Relaxed structures: SnSSe

One point defect at a time was put into a sheet of SnSSe: Sn vacancy (next to 4 S and 2 Se); S-on-Se antisite. The perfect cell has 24 atoms. Its lattice was held, and the atoms relaxed.

A sheet of SnSSe, relaxed in HSE06 (our DFT code):
24
Lattice="7.4855 6.4776 0 -7.4855 6.4776 0 0 0 16.267" pbc="T T F"
Se 2.794 2.694 6.552
Se -2.794 5.933 6.552
Se 4.691 5.933 6.552
Se 2.794 9.172 6.552
S -0.924 2.702 6.703
S -6.562 5.941 6.703
S 0.924 5.941 6.703
S -0.924 9.18 6.703
Sn 0.902 1.619 8.134
Sn -4.714 4.858 8.134
Sn -0.902 4.858 8.134
Sn 2.772 4.858 8.134
Sn -2.772 8.097 8.134
Sn 0.902 8.097 8.134
Sn 4.714 8.097 8.134
Sn -0.902 11.336 8.134
S 0.924 3.775 9.564
S -0.924 7.014 9.564
S 6.562 7.014 9.564
S 0.924 10.253 9.564
Se -2.794 3.783 9.716
Se -4.691 7.022 9.716
Se 2.794 7.022 9.716
Se -2.794 10.261 9.716

A sheet of SnSSe, relaxed in PBEsol (GPAW):
24
Lattice="7.4424 6.4379 0 -7.4424 6.4379 0 0 0 16.267" pbc="T T F"
Se 2.779 2.677 6.528
Se -2.779 5.896 6.528
Se 4.663 5.896 6.528
Se 2.779 9.115 6.528
S -0.919 2.687 6.678
S -6.523 5.906 6.678
S 0.919 5.906 6.678
S -0.919 9.125 6.678
Sn 0.898 1.609 8.134
Sn -4.686 4.828 8.134
Sn -0.898 4.828 8.134
Sn 2.757 4.828 8.134
Sn -2.757 8.047 8.134
Sn 0.898 8.047 8.134
Sn 4.686 8.047 8.134
Sn -0.898 11.266 8.134
S 0.919 3.751 9.589
S -0.919 6.97 9.589
S 6.523 6.97 9.589
S 0.919 10.189 9.589
Se -2.779 3.76 9.739
Se -4.663 6.979 9.739
Se 2.779 6.979 9.739
Se -2.779 10.198 9.739

A sheet of SnSSe, relaxed in r2SCAN (our DFT code):
24
Lattice="7.5086 6.4978 0 -7.5086 6.4978 0 0 0 16.267" pbc="T T F"
Se 2.802 2.703 6.541
Se -2.802 5.952 6.541
Se 4.706 5.952 6.541
Se 2.802 9.201 6.541
S -0.927 2.711 6.691
S -6.582 5.96 6.691
S 0.927 5.96 6.691
S -0.927 9.208 6.691
Sn 0.905 1.624 8.134
Sn -4.729 4.873 8.134
Sn -0.905 4.873 8.134
Sn 2.78 4.873 8.134
Sn -2.78 8.122 8.134
Sn 0.905 8.122 8.134
Sn 4.729 8.122 8.134
Sn -0.905 11.371 8.134
S 0.927 3.787 9.576
S -0.927 7.036 9.576
S 6.582 7.036 9.576
S 0.927 10.285 9.576
Se -2.802 3.795 9.726
Se -4.706 7.044 9.726
Se 2.802 7.044 9.726
Se -2.802 10.293 9.726

A sheet of SnSSe, relaxed in LDA (VASP):
24
Lattice="7.4037 6.4044 0 -7.4037 6.4044 0 0 0 16.267" pbc="T T F"
Se 2.765 2.664 6.532
Se -2.765 5.866 6.532
Se 4.638 5.866 6.532
Se 2.765 9.068 6.532
S -0.914 2.673 6.68
S -6.489 5.875 6.68
S 0.914 5.875 6.68
S -0.914 9.078 6.68
Sn 0.894 1.601 8.134
Sn -4.661 4.803 8.134
Sn -0.894 4.803 8.134
Sn 2.743 4.803 8.134
Sn -2.743 8.005 8.134
Sn 0.894 8.005 8.134
Sn 4.661 8.005 8.134
Sn -0.894 11.208 8.134
S 0.914 3.731 9.587
S -0.914 6.933 9.587
S 6.489 6.933 9.587
S 0.914 10.136 9.587
Se -2.765 3.741 9.736
Se -4.638 6.943 9.736
Se 2.765 6.943 9.736
Se -2.765 10.145 9.736

A neutral Sn vacancy (next to 4 S and 2 Se) in a sheet of SnSSe, 24-atom cell, relaxed in HSE06 (our DFT code):
23
Lattice="7.4855 6.4776 0 -7.4855 6.4776 0 0 0 16.267" pbc="T T F"
S -0.921 8.721 6.152
Se -2.981 5.652 6.388
Se 2.584 2.515 6.506
S 0.922 5.751 6.633
Se 2.811 9.137 6.643
S -6.965 6.095 6.851
S -1.122 2.623 6.952
Se 5.917 5.478 7.109
Sn -2.761 7.955 7.532
Sn 0.763 8.021 7.808
Sn -4.859 4.858 8.134
Sn -0.987 4.858 8.134
Sn 2.768 4.858 8.134
Sn 0.763 1.695 8.459
Sn 4.724 8.239 8.735
Se -1.568 10.716 9.158
S -1.122 7.094 9.315
S 0.521 10.099 9.416
S 0.922 3.966 9.635
Se -4.674 7.057 9.624
Se 2.584 7.201 9.761
Se -2.981 4.064 9.879
S -0.921 0.995 10.115

A neutral Sn vacancy (next to 4 S and 2 Se) in a sheet of SnSSe, 24-atom cell, relaxed in PBEsol (GPAW):
23
Lattice="7.4424 6.4379 0 -7.4424 6.4379 0 0 0 16.267" pbc="T T F"
S -0.91 8.679 6.191
Se -2.964 5.693 6.408
Se 2.579 2.542 6.5
S 0.937 5.738 6.615
Se 2.841 9.043 6.616
S 0.479 12.443 6.83
S -1.059 2.631 6.865
Se 5.759 5.454 7.112
Sn -2.737 7.972 7.667
Sn 0.775 7.981 7.858
Sn -4.817 4.828 8.134
Sn -0.982 4.828 8.134
Sn 2.739 4.828 8.134
Sn 0.775 1.675 8.409
Sn 4.705 8.122 8.6
Se -1.683 10.641 9.155
S -1.059 7.026 9.402
S 0.479 10.09 9.437
S 0.937 3.919 9.652
Se -4.602 7.051 9.651
Se 2.579 7.115 9.767
Se -2.964 3.964 9.86
S -0.91 0.978 10.076

A neutral Sn vacancy (next to 4 S and 2 Se) in a sheet of SnSSe, 24-atom cell, relaxed in r2SCAN (our DFT code):
23
Lattice="7.5086 6.4978 0 -7.5086 6.4978 0 0 0 16.267" pbc="T T F"
S -0.921 8.739 6.178
Se -2.994 5.708 6.396
Se 2.607 2.548 6.492
S 0.938 5.785 6.627
Se 2.829 9.141 6.634
S -7.009 6.083 6.831
S -1.098 2.654 6.903
Se 5.887 5.497 7.104
Sn -2.77 8.004 7.594
Sn 0.771 8.047 7.847
Sn -4.865 4.873 8.134
Sn -0.984 4.873 8.134
Sn 2.766 4.873 8.134
Sn 0.771 1.7 8.42
Sn 4.738 8.24 8.673
Se -1.622 10.747 9.163
S -1.098 7.093 9.364
S 0.5 10.161 9.436
S 0.938 3.961 9.64
Se -4.68 7.103 9.633
Se 2.607 7.198 9.775
Se -2.994 4.039 9.871
S -0.921 1.008 10.089

A neutral Sn vacancy (next to 4 S and 2 Se) in a sheet of SnSSe, 24-atom cell, relaxed in LDA (VASP):
23
Lattice="7.4037 6.4044 0 -7.4037 6.4044 0 0 0 16.267" pbc="T T F"
S -0.904 8.652 6.2
Se -2.948 5.677 6.42
Se 2.562 2.531 6.511
S 0.93 5.709 6.618
Se 2.836 8.996 6.617
S 0.471 12.367 6.836
S -1.044 2.614 6.863
Se 5.712 5.428 7.116
Sn -2.719 7.948 7.686
Sn 0.776 7.945 7.857
Sn -4.796 4.803 8.134
Sn -0.98 4.803 8.134
Sn 2.727 4.803 8.134
Sn 0.776 1.662 8.41
Sn 4.684 8.063 8.581
Se -1.692 10.583 9.151
S -1.044 6.992 9.404
S 0.471 10.049 9.431
S 0.93 3.897 9.649
Se -4.567 7.015 9.65
Se -2.948 3.929 9.847
Se 2.562 7.076 9.757
S -0.904 0.954 10.067

A neutral S-on-Se antisite in a sheet of SnSSe, 24-atom cell, relaxed in HSE06 (our DFT code):
24
Lattice="7.4855 6.4776 0 -7.4855 6.4776 0 0 0 16.267" pbc="T T F"
Se 2.784 2.689 6.545
Se 4.692 5.942 6.544
Se -2.794 5.931 6.568
Se 2.795 9.177 6.571
S -0.926 2.705 6.722
S -6.56 5.94 6.716
S 0.922 5.941 6.716
S -0.915 9.175 6.698
Sn 0.897 1.614 8.143
Sn 2.791 4.845 8.126
Sn -2.772 8.12 8.127
Sn 0.907 8.092 8.145
Sn 4.713 8.096 8.146
Sn -0.92 11.322 8.128
Sn -4.716 4.867 8.153
Sn -0.9 4.866 8.151
S -2.795 10.259 9.544
S 0.94 3.774 9.569
S -0.933 7.037 9.573
S 6.551 6.991 9.569
S 0.906 10.253 9.572
Se -2.794 3.784 9.733
Se -4.681 7.047 9.724
Se 2.806 6.998 9.722

A neutral S-on-Se antisite in a sheet of SnSSe, 24-atom cell, relaxed in PBEsol (GPAW):
24
Lattice="7.4424 6.4379 0 -7.4424 6.4379 0 0 0 16.267" pbc="T T F"
Se 2.769 2.671 6.522
Se -2.779 5.894 6.544
Se 4.664 5.905 6.521
Se 2.78 9.122 6.546
S -0.921 2.691 6.696
S -6.523 5.903 6.69
S 0.918 5.905 6.691
S -0.909 9.119 6.674
Sn 0.892 1.604 8.142
Sn 2.775 4.815 8.127
Sn 0.904 8.042 8.145
Sn 4.685 8.047 8.144
Sn -2.757 8.069 8.128
Sn -0.916 11.252 8.128
Sn -4.688 4.837 8.153
Sn -0.896 4.836 8.152
S 0.935 3.749 9.594
S 6.512 6.947 9.594
S -0.928 6.993 9.597
S -2.78 10.196 9.57
S 0.903 10.188 9.597
Se -4.654 7.005 9.747
Se 2.791 6.956 9.745
Se -2.779 3.76 9.756

A neutral S-on-Se antisite in a sheet of SnSSe, 24-atom cell, relaxed in r2SCAN (our DFT code):
24
Lattice="7.5086 6.4978 0 -7.5086 6.4978 0 0 0 16.267" pbc="T T F"
Se 2.793 2.698 6.534
Se 4.707 5.96 6.534
Se -2.803 5.95 6.557
Se 2.803 9.206 6.56
S -0.928 2.713 6.71
S -6.581 5.958 6.703
S 0.925 5.959 6.704
S -0.917 9.204 6.686
Sn 0.9 1.619 8.143
Sn 2.799 4.86 8.126
Sn -2.78 8.146 8.127
Sn 0.909 8.118 8.145
Sn 4.728 8.121 8.146
Sn -0.923 11.357 8.128
Sn -4.73 4.882 8.153
Sn -0.903 4.881 8.151
S 0.943 3.786 9.581
S 6.571 7.013 9.581
S -0.936 7.06 9.584
S -2.803 10.29 9.556
S 0.909 10.285 9.584
Se -2.802 3.795 9.744
Se 2.815 7.019 9.733
Se -4.696 7.069 9.734

A neutral S-on-Se antisite in a sheet of SnSSe, 24-atom cell, relaxed in LDA (VASP):
24
Lattice="7.4037 6.4044 0 -7.4037 6.4044 0 0 0 16.267" pbc="T T F"
Se 2.755 2.657 6.526
Se -2.765 5.864 6.548
Se 4.639 5.875 6.525
Se 2.766 9.075 6.549
S -0.916 2.678 6.697
S -6.489 5.873 6.692
S 0.914 5.874 6.692
S -0.905 9.072 6.676
Sn 0.888 1.595 8.142
Sn 2.761 4.791 8.127
Sn -2.743 8.027 8.128
Sn 0.9 8.001 8.144
Sn 4.66 8.006 8.143
Sn -0.912 11.194 8.128
Sn -4.663 4.812 8.153
Sn -0.892 4.811 8.152
S 0.93 3.729 9.593
S 6.478 6.911 9.592
S -0.923 6.956 9.595
S -2.766 10.143 9.569
S 0.898 10.135 9.595
Se 2.777 6.92 9.741
Se -4.629 6.968 9.744
Se -2.765 3.74 9.752

A neutral S-on-Se antisite in a sheet of SnSSe, 24-atom cell, relaxed in MS0 (VASP):
24
Lattice="7.5185 6.4979 0 -7.5185 6.4979 0 0 0 16.267" pbc="T T F"
Se 2.784 2.706 6.542
Se -2.791 5.948 6.544
Se 4.701 5.961 6.552
Se 2.808 9.194 6.572
S -0.933 2.706 6.735
S -6.593 5.974 6.691
S 0.931 5.95 6.731
S -0.907 9.204 6.676
Sn -4.732 4.906 8.115
Sn -2.781 8.157 8.091
Sn -0.916 11.362 8.104
Sn 0.899 1.62 8.16
Sn 2.808 4.849 8.158
Sn -0.905 4.874 8.163
Sn 0.909 8.117 8.158
Sn 4.721 8.113 8.171
S -2.792 10.28 9.544
S 0.942 3.779 9.595
S 6.581 7 9.579
S -0.95 7.065 9.57
S 0.915 10.299 9.558
Se -2.819 3.804 9.733
Se 2.811 7.014 9.749
Se -4.691 7.068 9.711
